Relaxed structures: Cs2NaScF6

Films of Cs2NaScF6 with (110) faces were cut to different thicknesses. Each has the bulk's composition, and bare surfaces. The in-plane lattice was held at the bulk's, and all atoms relaxed.

The (110) surface of Cs2NaScF6 (Fm-3m), 6.1 Å film, relaxed in LDA (Quantum ESPRESSO):
20
Lattice="6.0703 0 0 0 8.5847 0 0 0 18.8747" pbc="T T F"
F 1.533 4.292 6.717
F 4.538 4.292 6.717
Cs 0 2.232 7.859
Sc 3.035 4.292 7.915
Cs 0 6.353 7.859
F 3.035 2.248 8.012
F 3.035 6.337 8.012
Na 3.035 0 8.126
F 1.353 0 9.415
F 4.718 0 9.415
F 1.683 4.292 9.46
F 4.388 4.292 9.46
Na 0 4.292 10.749
F 0 2.044 10.863
F 0 6.541 10.863
Sc 0 0 10.96
Cs 3.035 2.061 11.016
Cs 3.035 6.524 11.016
F 1.502 0 12.157
F 4.568 0 12.157

The (110) surface of Cs2NaScF6 (Fm-3m), 9.1 Å film, relaxed in LDA (Quantum ESPRESSO):
30
Lattice="6.0703 0 0 0 8.5847 0 0 0 21.9108" pbc="T T F"
F 1.541 4.292 6.639
F 4.529 4.292 6.639
Sc 3.035 4.292 7.847
Cs 0 2.283 7.863
Cs 0 6.302 7.863
F 3.035 2.243 7.957
F 3.035 6.342 7.957
Na 3.035 0 8.164
F 1.628 4.292 9.356
F 4.443 4.292 9.356
F 1.379 0 9.513
F 4.691 0 9.513
Sc 0 0 10.955
F 0 1.996 10.955
Cs 3.035 2.229 10.955
Na 0 4.292 10.955
Cs 3.035 6.355 10.955
F 0 6.589 10.955
F 1.379 0 12.398
F 4.691 0 12.398
F 1.628 4.292 12.555
F 4.443 4.292 12.555
Na 3.035 0 13.746
F 3.035 2.243 13.954
Cs 0 2.283 14.048
Cs 0 6.302 14.048
F 3.035 6.342 13.954
Sc 3.035 4.292 14.063
F 1.541 4.292 15.272
F 4.529 4.292 15.272

The (110) surface of Cs2NaScF6 (Fm-3m), 12.1 Å film, relaxed in LDA (Quantum ESPRESSO):
40
Lattice="6.0703 0 0 0 8.5847 0 0 0 24.947" pbc="T T F"
F 1.546 4.292 6.659
F 4.524 4.292 6.659
Cs 0 2.283 7.859
Sc 3.035 4.292 7.875
Cs 0 6.302 7.859
F 3.035 2.244 7.975
F 3.035 6.341 7.975
Na 3.035 0 8.14
F 1.632 4.292 9.385
F 4.439 4.292 9.385
F 1.371 0 9.471
F 4.7 0 9.471
Sc 0 0 10.928
F 0 1.999 10.926
F 0 6.586 10.926
Cs 3.035 2.19 10.961
Na 0 4.292 10.972
Cs 3.035 6.395 10.961
F 1.427 0 12.323
F 4.643 0 12.323
F 1.608 4.292 12.623
F 4.462 4.292 12.623
Na 3.035 0 13.975
Cs 0 2.102 13.986
F 3.035 2.294 14.021
Sc 3.035 4.292 14.019
F 3.035 6.291 14.021
Cs 0 6.483 13.986
F 1.664 4.292 15.476
F 4.406 4.292 15.476
F 1.403 0 15.562
F 4.667 0 15.562
Na 0 4.292 16.807
F 0 2.049 16.972
F 0 6.536 16.972
Sc 0 0 17.072
Cs 3.035 2.009 17.088
Cs 3.035 6.576 17.088
F 1.489 0 18.288
F 4.582 0 18.288
